Relaxed structures: Sr2TiO4

In Sr2TiO4, one Sr atom in 10 was replaced by K, Y or Ba. All runs used one cell of 35 atoms, in which the atoms and the lattice relaxed.

Sr2TiO4 (I4/mmm), relaxed in r2SCAN+D3(BJ)-ATM:
{"group": "I4/mmm", "cell": {"a": 3.878, "c": 12.555}, "sites": [["O", "4c", 0, 0.5, 0], ["O", "4e", 0, 0, 0.1581], ["Sr", "4e", 0, 0, 0.3546], ["Ti", "2a", 0, 0, 0]]}

K substituting for Sr in Sr2TiO4 (I4/mmm), 1 in 10, spin-polarized, relaxed in r2SCAN:
{"group": "I4", "cell": {"a": 8.713, "c": 12.617}, "sites": [["K", "2a", 0, 0, 0.2489], ["O", "2a", 0, 0, 0.4492], ["O", "2a", 0, 0, 0.7611], ["O", "4b", 0, 0.5, 0.0954], ["O", "8c", 0.0992, 0.2004, 0.6009], ["O", "8c", 0.1001, 0.6852, 0.2557], ["O", "8c", 0.1017, 0.6977, 0.9416], ["O", "8c", 0.1023, 0.2032, 0.0983], ["Sr", "2a", 0, 0, 0.9578], ["Sr", "8c", 0.0987, 0.6999, 0.4543], ["Sr", "8c", 0.0995, 0.7006, 0.745], ["Ti", "2a", 0, 0, 0.5988], ["Ti", "8c", 0.1005, 0.702, 0.1025]]}

K substituting for Sr in Sr2TiO4 (I4/mmm), 1 in 10, spin-polarized, relaxed in PBEsol:
{"group": "I4", "cell": {"a": 8.675, "c": 12.515}, "sites": [["K", "2a", 0, 0, 0.2486], ["O", "2a", 0, 0, 0.4483], ["O", "2a", 0, 0, 0.7614], ["O", "4b", 0, 0.5, 0.0944], ["O", "8c", 0.0989, 0.2004, 0.6009], ["O", "8c", 0.1012, 0.6845, 0.2566], ["O", "8c", 0.102, 0.2036, 0.0986], ["O", "8c", 0.1037, 0.6996, 0.9409], ["Sr", "2a", 0, 0, 0.9581], ["Sr", "8c", 0.0993, 0.7, 0.4546], ["Sr", "8c", 0.0996, 0.7005, 0.745], ["Ti", "2a", 0, 0, 0.5993], ["Ti", "8c", 0.0997, 0.7012, 0.1023]]}

K substituting for Sr in Sr2TiO4 (I4/mmm), 1 in 10, spin-polarized, relaxed in r2SCAN+D3(BJ)-ATM:
{"group": "I4", "cell": {"a": 8.69, "c": 12.58}, "sites": [["K", "2a", 0, 0, 0.2489], ["O", "2a", 0, 0, 0.4488], ["O", "2a", 0, 0, 0.7613], ["O", "4b", 0, 0.5, 0.0953], ["O", "8c", 0.0992, 0.2005, 0.6009], ["O", "8c", 0.1001, 0.6851, 0.2561], ["O", "8c", 0.1019, 0.6979, 0.9414], ["O", "8c", 0.1022, 0.2032, 0.0984], ["Sr", "2a", 0, 0, 0.9575], ["Sr", "8c", 0.0986, 0.7003, 0.4542], ["Sr", "8c", 0.0996, 0.7007, 0.7452], ["Ti", "2a", 0, 0, 0.5989], ["Ti", "8c", 0.1006, 0.7021, 0.1024]]}

Y substituting for Sr in Sr2TiO4 (I4/mmm), 1 in 10, spin-polarized, relaxed in r2SCAN:
{"group": "I4", "cell": {"a": 8.696, "c": 12.498}, "sites": [["O", "2a", 0, 0, 0.4259], ["O", "2a", 0, 0, 0.7607], ["O", "4b", 0, 0.5, 0.1105], ["O", "8c", 0.0918, 0.7307, 0.2598], ["O", "8c", 0.0977, 0.6925, 0.9407], ["O", "8c", 0.0991, 0.1968, 0.0954], ["O", "8c", 0.1001, 0.2001, 0.6026], ["Sr", "2a", 0, 0, 0.9557], ["Sr", "8c", 0.0968, 0.7062, 0.4555], ["Sr", "8c", 0.1106, 0.6959, 0.7441], ["Ti", "2a", 0, 0, 0.6108], ["Ti", "8c", 0.0983, 0.7008, 0.097], ["Y", "2a", 0, 0, 0.2453]]}

Y substituting for Sr in Sr2TiO4 (I4/mmm), 1 in 10, spin-polarized, relaxed in PBEsol:
{"group": "I4", "cell": {"a": 8.662, "c": 12.39}, "sites": [["O", "2a", 0, 0, 0.4279], ["O", "2a", 0, 0, 0.7615], ["O", "4b", 0, 0.5, 0.1122], ["O", "8c", 0.0911, 0.7339, 0.2603], ["O", "8c", 0.0972, 0.6904, 0.9399], ["O", "8c", 0.0995, 0.1972, 0.094], ["O", "8c", 0.0998, 0.2006, 0.603], ["Sr", "2a", 0, 0, 0.956], ["Sr", "8c", 0.0962, 0.7061, 0.4557], ["Sr", "8c", 0.1123, 0.6962, 0.7437], ["Ti", "2a", 0, 0, 0.6102], ["Ti", "8c", 0.0982, 0.7007, 0.0968], ["Y", "2a", 0, 0, 0.2461]]}

Y substituting for Sr in Sr2TiO4 (I4/mmm), 1 in 10, spin-polarized, relaxed in r2SCAN+D3(BJ)-ATM:
{"group": "I4", "cell": {"a": 8.673, "c": 12.463}, "sites": [["O", "2a", 0, 0, 0.4264], ["O", "2a", 0, 0, 0.7605], ["O", "4b", 0, 0.5, 0.1103], ["O", "8c", 0.092, 0.7301, 0.2601], ["O", "8c", 0.0972, 0.6929, 0.9405], ["O", "8c", 0.0991, 0.1967, 0.0958], ["O", "8c", 0.1001, 0.2002, 0.6023], ["Sr", "2a", 0, 0, 0.9553], ["Sr", "8c", 0.097, 0.7056, 0.4554], ["Sr", "8c", 0.1099, 0.6963, 0.7443], ["Ti", "2a", 0, 0, 0.6098], ["Ti", "8c", 0.0984, 0.7008, 0.0971], ["Y", "2a", 0, 0, 0.2452]]}

Ba substituting for Sr in Sr2TiO4 (I4/mmm), 1 in 10, relaxed in r2SCAN:
{"group": "I4", "cell": {"a": 8.721, "c": 12.669}, "sites": [["Ba", "2a", 0, 0, 0.2495], ["O", "2a", 0, 0, 0.4486], ["O", "2a", 0, 0, 0.7592], ["O", "4b", 0, 0.5, 0.0969], ["O", "8c", 0.0989, 0.2004, 0.6007], ["O", "8c", 0.1008, 0.6925, 0.2567], ["O", "8c", 0.1012, 0.2024, 0.0988], ["O", "8c", 0.1022, 0.6998, 0.9421], ["Sr", "2a", 0, 0, 0.9553], ["Sr", "8c", 0.0983, 0.6998, 0.7451], ["Sr", "8c", 0.101, 0.6982, 0.4554], ["Ti", "2a", 0, 0, 0.6018], ["Ti", "8c", 0.1012, 0.6985, 0.0992]]}

Ba substituting for Sr in Sr2TiO4 (I4/mmm), 1 in 10, relaxed in PBEsol:
{"group": "I4", "cell": {"a": 8.681, "c": 12.569}, "sites": [["Ba", "2a", 0, 0, 0.2489], ["O", "2a", 0, 0, 0.4477], ["O", "2a", 0, 0, 0.76], ["O", "4b", 0, 0.5, 0.0968], ["O", "8c", 0.0989, 0.2004, 0.6007], ["O", "8c", 0.1005, 0.6927, 0.2575], ["O", "8c", 0.1011, 0.2023, 0.0989], ["O", "8c", 0.1022, 0.6999, 0.9414], ["Sr", "2a", 0, 0, 0.9553], ["Sr", "8c", 0.0982, 0.6996, 0.745], ["Sr", "8c", 0.1009, 0.6985, 0.4554], ["Ti", "2a", 0, 0, 0.602], ["Ti", "8c", 0.1012, 0.6986, 0.0992]]}

Ba substituting for Sr in Sr2TiO4 (I4/mmm), 1 in 10, relaxed in r2SCAN+D3(BJ)-ATM:
{"group": "I4", "cell": {"a": 8.698, "c": 12.636}, "sites": [["Ba", "2a", 0, 0, 0.0496], ["O", "2a", 0, 0, 0.2484], ["O", "2a", 0, 0, 0.5595], ["O", "4b", 0, 0.5, 0.3968], ["O", "8c", 0.0989, 0.2004, 0.4007], ["O", "8c", 0.1008, 0.6924, 0.057], ["O", "8c", 0.1012, 0.2024, 0.8988], ["O", "8c", 0.1022, 0.6998, 0.7419], ["Sr", "2a", 0, 0, 0.7551], ["Sr", "8c", 0.0984, 0.6998, 0.5452], ["Sr", "8c", 0.101, 0.6983, 0.2552], ["Ti", "2a", 0, 0, 0.4019], ["Ti", "8c", 0.1012, 0.6985, 0.8992]]}
